Relaxed structures: WIrO4

In WIrO4, every Ir atom was replaced by Nb, Mo, Ru or Ta. Each began in the structure of WIrO4, and the atoms and the lattice relaxed within its symmetry.

WIrO4 (P-421m), relaxed in PBE (Quantum ESPRESSO):
{"group": "P-42_1m", "cell": {"a": 4.639, "c": 6.344}, "sites": [["Ir", "2c", 0, 0.5, 0.1266], ["O", "4e", 0.1901, 0.6901, 0.8664], ["O", "4e", 0.1976, 0.6976, 0.3855], ["W", "2c", 0, 0.5, 0.6343]]}

WIrO4 (P-421m), relaxed in PBEsol (our DFT code):
{"group": "P-42_1m", "cell": {"a": 4.569, "c": 6.297}, "sites": [["Ir", "2c", 0, 0.5, 0.1254], ["O", "4e", 0.1908, 0.6908, 0.867], ["O", "4e", 0.1956, 0.6956, 0.3836], ["W", "2c", 0, 0.5, 0.634]]}

WIrO4 (P-421m), relaxed in r2SCAN (our DFT code):
{"group": "P-42_1m", "cell": {"a": 4.582, "c": 6.329}, "sites": [["Ir", "2c", 0, 0.5, 0.1272], ["O", "4e", 0.1888, 0.6888, 0.8671], ["O", "4e", 0.1979, 0.6979, 0.386], ["W", "2c", 0, 0.5, 0.6358]]}

WMoO4 (P-421m), relaxed in r2SCAN (our DFT code):
{"group": "P-42_1m", "cell": {"a": 4.921, "c": 5.501}, "sites": [["Mo", "2c", 0, 0.5, 0.1443], ["O", "4e", 0.2036, 0.7036, 0.8663], ["O", "4e", 0.2243, 0.7243, 0.3763], ["W", "2c", 0, 0.5, 0.5987]]}

WRuO4 (P-421m), relaxed in PBE (Quantum ESPRESSO):
{"group": "P-42_1m", "cell": {"a": 4.804, "c": 5.755}, "sites": [["O", "4e", 0.2046, 0.7046, 0.3864], ["O", "4e", 0.2126, 0.7126, 0.8642], ["Ru", "2c", 0, 0.5, 0.1134], ["W", "2c", 0, 0.5, 0.6482]]}

WRuO4 (P-421m), relaxed in r2SCAN (our DFT code):
{"group": "P-42_1m", "cell": {"a": 4.762, "c": 5.729}, "sites": [["O", "4e", 0.2061, 0.7061, 0.3884], ["O", "4e", 0.2109, 0.7109, 0.8631], ["Ru", "2c", 0, 0.5, 0.1154], ["W", "2c", 0, 0.5, 0.6495]]}

WTaO4 (P-421m), relaxed in PBE (Quantum ESPRESSO):
{"group": "P-42_1m", "cell": {"a": 4.97, "c": 5.7}, "sites": [["O", "4e", 0.2064, 0.7064, 0.8715], ["O", "4e", 0.2214, 0.7214, 0.3758], ["Ta", "2c", 0, 0.5, 0.1412], ["W", "2c", 0, 0.5, 0.6063]]}

WTaO4 (P-421m), relaxed in PBEsol (our DFT code):
{"group": "P-42_1m", "cell": {"a": 4.932, "c": 5.602}, "sites": [["O", "4e", 0.2085, 0.7085, 0.8726], ["O", "4e", 0.221, 0.721, 0.3816], ["Ta", "2c", 0, 0.5, 0.1404], ["W", "2c", 0, 0.5, 0.6112]]}

WTaO4 (P-421m), held on the lattice of WIrO4, relaxed in PBE (Quantum ESPRESSO):
{"group": "P-42_1m", "cell": {"a": 4.635, "c": 6.355}, "sites": [["O", "4e", 0.1917, 0.6917, 0.865], ["O", "4e", 0.2126, 0.7126, 0.3497], ["Ta", "2c", 0, 0.5, 0.1248], ["W", "2c", 0, 0.5, 0.5895]]}

WTaO4 (P-421m), held on the lattice of WIrO4, relaxed in PBEsol (our DFT code):
{"group": "P-42_1m", "cell": {"a": 4.567, "c": 6.303}, "sites": [["O", "4e", 0.1906, 0.6906, 0.8616], ["O", "4e", 0.2128, 0.7128, 0.3481], ["Ta", "2c", 0, 0.5, 0.1224], ["W", "2c", 0, 0.5, 0.5875]]}

WTaO4 (P-421m), held on the lattice of WIrO4, relaxed in r2SCAN (our DFT code):
{"group": "P-42_1m", "cell": {"a": 4.581, "c": 6.331}, "sites": [["O", "4e", 0.1915, 0.6915, 0.8659], ["O", "4e", 0.2126, 0.7126, 0.3487], ["Ta", "2c", 0, 0.5, 0.1246], ["W", "2c", 0, 0.5, 0.5892]]}
